Relaxed structures: HfTi2SiO8

In HfTi2SiO8, every Ti atom was replaced by Ge or Zr. Each began in the structure of HfTi2SiO8, and the atoms and the lattice relaxed within its symmetry.

HfTi2SiO8 (Pm), relaxed in vdW-DF2 (SIESTA):
{"group": "Pm", "cell": {"a": 4.647, "b": 3.04, "c": 9.351, "beta": 91.06}, "sites": [["Hf", "1b", 0.9946, 0.5, 0.4894], ["O", "1a", 0.2041, 0, 0.5952], ["O", "1a", 0.2184, 0, 0.1089], ["O", "1a", 0.7704, 0, 0.3806], ["O", "1a", 0.8173, 0, 0.9135], ["O", "1b", 0.3069, 0.5, 0.8528], ["O", "1b", 0.3195, 0.5, 0.332], ["O", "1b", 0.6858, 0.5, 0.1533], ["O", "1b", 0.6938, 0.5, 0.6603], ["Si", "1a", 0.4958, 0, 0.2435], ["Ti", "1a", 0.4972, 0, 0.7579], ["Ti", "1b", 0.9962, 0.5, 0.0127]]}

HfGe2SiO8 (Pm), relaxed in vdW-DF2 (SIESTA):
{"group": "Pm", "cell": {"a": 4.602, "b": 3.026, "c": 9.247, "beta": 90.83}, "sites": [["Ge", "1a", 0.4998, 0, 0.7617], ["Ge", "1b", 0.0003, 0.5, 0.0097], ["Hf", "1b", 0.9979, 0.5, 0.4909], ["O", "1a", 0.2044, 0, 0.5994], ["O", "1a", 0.2077, 0, 0.1052], ["O", "1a", 0.7706, 0, 0.3827], ["O", "1a", 0.819, 0, 0.9102], ["O", "1b", 0.3084, 0.5, 0.8567], ["O", "1b", 0.319, 0.5, 0.328], ["O", "1b", 0.6837, 0.5, 0.1511], ["O", "1b", 0.6885, 0.5, 0.6639], ["Si", "1a", 0.5007, 0, 0.2404]]}

HfZr2SiO8 (Pm), unstable to distortion according to a learned potential, relaxed in r2SCAN (VASP):
{"group": "Pm", "cell": {"a": 4.662, "b": 3.14, "c": 9.417, "beta": 91.52}, "sites": [["Hf", "1b", 0.9918, 0.5, 0.4798], ["O", "1a", 0.1844, 0, 0.5815], ["O", "1a", 0.2397, 0, 0.1206], ["O", "1a", 0.7638, 0, 0.3817], ["O", "1a", 0.8129, 0, 0.9162], ["O", "1b", 0.3006, 0.5, 0.8497], ["O", "1b", 0.3182, 0.5, 0.3364], ["O", "1b", 0.6812, 0.5, 0.1672], ["O", "1b", 0.7015, 0.5, 0.6465], ["Si", "1a", 0.4999, 0, 0.2519], ["Zr", "1a", 0.4993, 0, 0.748], ["Zr", "1b", 0.0067, 0.5, 0.0205]]}

HfZr2SiO8 (Pm), unstable to distortion according to a learned potential, relaxed in vdW-DF2 (SIESTA):
{"group": "Pm", "cell": {"a": 4.765, "b": 3.227, "c": 9.606, "beta": 91.66}, "sites": [["Hf", "1b", 0.9916, 0.5, 0.4806], ["O", "1a", 0.1812, 0, 0.5826], ["O", "1a", 0.2394, 0, 0.1195], ["O", "1a", 0.7636, 0, 0.3822], ["O", "1a", 0.8168, 0, 0.9157], ["O", "1b", 0.3038, 0.5, 0.8499], ["O", "1b", 0.3151, 0.5, 0.3371], ["O", "1b", 0.6842, 0.5, 0.1657], ["O", "1b", 0.6982, 0.5, 0.6471], ["Si", "1a", 0.4997, 0, 0.2515], ["Zr", "1a", 0.4994, 0, 0.7485], ["Zr", "1b", 0.0069, 0.5, 0.0198]]}

HfGe2SiO8 (Pm), held on the lattice of HfTi2SiO8, relaxed in r2SCAN (VASP):
{"group": "Pm", "cell": {"a": 4.544, "b": 2.963, "c": 9.148, "beta": 90.9}, "sites": [["Ge", "1a", 0.5006, 0, 0.7632], ["Ge", "1b", 0.0018, 0.5, 0.0075], ["Hf", "1b", 0.9984, 0.5, 0.4922], ["O", "1a", 0.2044, 0, 0.1025], ["O", "1a", 0.2068, 0, 0.6031], ["O", "1a", 0.772, 0, 0.3824], ["O", "1a", 0.8165, 0, 0.9106], ["O", "1b", 0.3084, 0.5, 0.8574], ["O", "1b", 0.3204, 0.5, 0.3262], ["O", "1b", 0.6851, 0.5, 0.6671], ["O", "1b", 0.6855, 0.5, 0.1494], ["Si", "1a", 0.5001, 0, 0.2384]]}

HfGe2SiO8 (Pm), held on the lattice of HfTi2SiO8, relaxed in PBEsol (VASP):
{"group": "Pm", "cell": {"a": 4.545, "b": 2.953, "c": 9.145, "beta": 90.8}, "sites": [["Ge", "1a", 0.5011, 0, 0.7629], ["Ge", "1b", 0.0012, 0.5, 0.0077], ["Hf", "1b", 0.9984, 0.5, 0.4922], ["O", "1a", 0.2032, 0, 0.1027], ["O", "1a", 0.2074, 0, 0.6026], ["O", "1a", 0.7718, 0, 0.3828], ["O", "1a", 0.8174, 0, 0.9103], ["O", "1b", 0.3095, 0.5, 0.8573], ["O", "1b", 0.3192, 0.5, 0.3265], ["O", "1b", 0.6839, 0.5, 0.1495], ["O", "1b", 0.6871, 0.5, 0.6667], ["Si", "1a", 0.4996, 0, 0.2386]]}

HfGe2SiO8 (Pm), held on the lattice of HfTi2SiO8, relaxed in vdW-DF2 (SIESTA):
{"group": "Pm", "cell": {"a": 4.647, "b": 3.04, "c": 9.351, "beta": 91.06}, "sites": [["Ge", "1a", 0.5, 0, 0.7609], ["Ge", "1b", 0.9997, 0.5, 0.0107], ["Hf", "1b", 0.9982, 0.5, 0.4902], ["O", "1a", 0.202, 0, 0.5978], ["O", "1a", 0.2079, 0, 0.1056], ["O", "1a", 0.7706, 0, 0.3829], ["O", "1a", 0.8207, 0, 0.9112], ["O", "1b", 0.3106, 0.5, 0.8556], ["O", "1b", 0.3188, 0.5, 0.3282], ["O", "1b", 0.6823, 0.5, 0.1523], ["O", "1b", 0.6882, 0.5, 0.6633], ["Si", "1a", 0.5008, 0, 0.2412]]}
